MnCu3In4 (I4/mmm)

MnCu3In4 was built from MnAl (P4/mmm) by replacing Al by In, then replacing 75% of the Mn by Cu in an ordered pattern.

Our DFT code relaxed the cell in PBEsol, with our DFT code's soft PAW datasets, plane waves to 420 eV, Gaussian smearing of 0.1 eV. A copy was also relaxed with the machine-learned potential SevenNet-0 and BEEF-vdW (VASP).

Computing times, on virtual CPUs of a shared AMD EPYC server
Method | k-points | One run
PBEsol (our DFT code) | 8×8×8 | 65 s on 1 CPU
BEEF-vdW (VASP) | 8×8×8 | not given
r2SCAN (our DFT code) | 8×8×8 | 62 s on 1 CPU
SevenNet-0 | n/a | under 1 s on 1 CPU
PBEsol+DMFT (w2dynamics) | 8×8×8 | not given
One run is the wall time to compute the 8-atom cell from scratch, at fixed geometry with those k-points, plus any analysis of its bands, orbitals and charges, which differs between methods. DMFT's k-points and times are for primitive cells, which can have fewer atoms, and one run covers its bands and all the iterations of its loop.

The cell's proportions changed by 24% as it relaxed. A machine-learned potential finds that this structure, once disturbed, distorts and gains at least 9 meV per atom. PBEsol: This metal's shear constants change too much with the k-mesh or smearing to give. The formation energy's elemental references include antiferromagnetic fcc Mn. BEEF-vdW is a GGA with nonlocal correlation for dispersion forces, fitted with surface chemistry in mind. Bulk MnCu3In4 was computed with parallel spins. At its relaxed geometry under PBEsol, the lower of two antiparallel starts ends about 120 meV per magnetic atom higher, and no other order was tried.

The crystal is tetragonal (I4/mmm). Its primitive cell in extended XYZ format, in Å:
8
Lattice="3.1247 3.1247 3.3521 -3.1247 3.1247 -3.3521 -3.1247 3.1247 3.3521" pbc="T T T"
In 1.562 1.562 1.676
In -1.562 4.687 1.676
In -1.562 1.562 1.676
In -1.562 1.562 -1.676
Cu 0 0 0
Cu -3.125 3.125 0
Cu 0 3.125 3.352
Mn 0 3.125 0

Property | Method and value
Formation energy (eV/atom) | PBEsol gives 0.127, SevenNet-0 gives 0.129, BEEF-vdW gives 0.131
Spin moment per atom (μB) | PBEsol gives 0.32, BEEF-vdW gives 0.40
Volume per atom (Å³) | PBEsol gives 16.36, SevenNet-0 gives 17.50, BEEF-vdW gives 18.16
Bulk modulus (GPa) | PBEsol gives 93, SevenNet-0 gives 76

It has no band gap in PBEsol. Dynamical mean-field theory (PBEsol+DMFT in w2dynamics; U = 6 eV and J = 0.76 eV on Mn d) describes the paramagnet at 600 K. Such results depend on U and J. The paramagnet is a bad metal, in which d electrons of Mn scatter too strongly to form quasiparticles, so it has no mass enhancement. It has unscreened d moments of up to 2.7 μB.

At 0 K, PBEsol finds it unstable, with imaginary vibration at the zone centre (down to 47i cm⁻¹). r2SCAN in our DFT code relaxes the crystal into a higher symmetry, or very nearly so. In PBEsol it is unstable against its elements.